AgV3O8 (P21/m)

The starting structure is Materials Project mp-1100976.

VASP relaxed the atoms and the lattice in PBE+U, with PBE PAW potentials (O, V_pv, Ag), a 520 eV cutoff, Gaussian smearing of 0.05 eV, U = 3.25 eV on V d and 3×6×2 k-points along the computed cell's own vectors. r2SCAN was run once at that geometry, with no U, from the same starting spins. The spins are collinear and spin–orbit coupling is left out, so no moment has an orbital part. An atom's moment is the part within a sphere round it, so the atoms' moments needn't add up to the cell's.

Computing times, on virtual CPUs of a shared Intel Xeon server
Method | k-points | Work | Runs | Total CPU time
PBE+U (VASP) | 3×6×2 | 1 cell of 24 atoms, relaxed | 6 | 5.4 h
r2SCAN (VASP) | 3×6×2 | 1 cell of 24 atoms, fixed geometry | 1 | 96 min
A total includes any relaxation, mostly from another method's geometry, and further runs for band edges, spin states, other properties or references, whose cells and meshes can differ.

The PBE+U formation energy is against the pure elements, each relaxed by the same method but with no U on V. It includes the fitted corrections of Wang et al. (2021) that the Materials Project uses: −0.687 eV for each O and −1.700 eV for each V. In a test on known compounds, such values lay typically 0.05 eV per atom from measured enthalpies, and over 0.18 in one case of ten. It doesn't show whether the crystal is stable against other compounds.

Net spin moment of the 24-atom cell: PBE+U gives 0.00 μB, r2SCAN gives 0.01 μB
Formation energy: PBE+U gives −2.081 eV/atom
Volume: PBE+U gives 13.25 Å³ per atom

In PBE+U the state given has no atom with a moment of 0.1 μB or more, and a gap at the computed k-points. Its spins started with sizes of 3 μB on V. The crystal was first relaxed from a start with parallel spins, and two other patterns of signs were then tried at that geometry. Both ended with much the same moments as the first. An order that wasn't tried may lie lower. The relaxation kept the symmetry of the atoms and their starting spins. Any distortions of under 0.02 Å were then averaged out.

The crystal is monoclinic, P21/m (No. 11), with a = 7.453 Å, b = 3.641 Å, c = 12.247 Å, β = 106.9°. These and the sites are of the conventional cell, and the computed one has 24 atoms.

Element | Site | Position | Spin moment in PBE+U (μB) | Spin moment in r2SCAN (μB)
O | 2e | 0.4732, 3/4, 0.2741 | 0.00 | 0.00
O | 2e | 0.7925, 1/4, 0.1849 | 0.00 | 0.00
O | 2e | 0.3993, 1/4, 0.4606 | 0.00 | 0.00
O | 2e | 0.7960, 1/4, 0.4435 | 0.00 | 0.00
O | 2e | 0.1764, 1/4, 0.1729 | 0.00 | 0.00
O | 2e | 0.0416, 1/4, 0.9274 | 0.00 | 0.00
O | 2e | 0.1485, 3/4, 0.3260 | 0.00 | 0.00
O | 2e | 0.3017, 3/4, 0.0481 | 0.00 | 0.00
V | 2e | 0.8896, 1/4, 0.0789 | 0.00 | 0.00
V | 2e | 0.2564, 3/4, 0.1911 | 0.00 | 0.00
V | 2e | 0.6796, 1/4, 0.5408 | 0.00 | 0.00
Ag | 2e | 0.1923, 1/4, 0.6854 | 0.00 | 0.00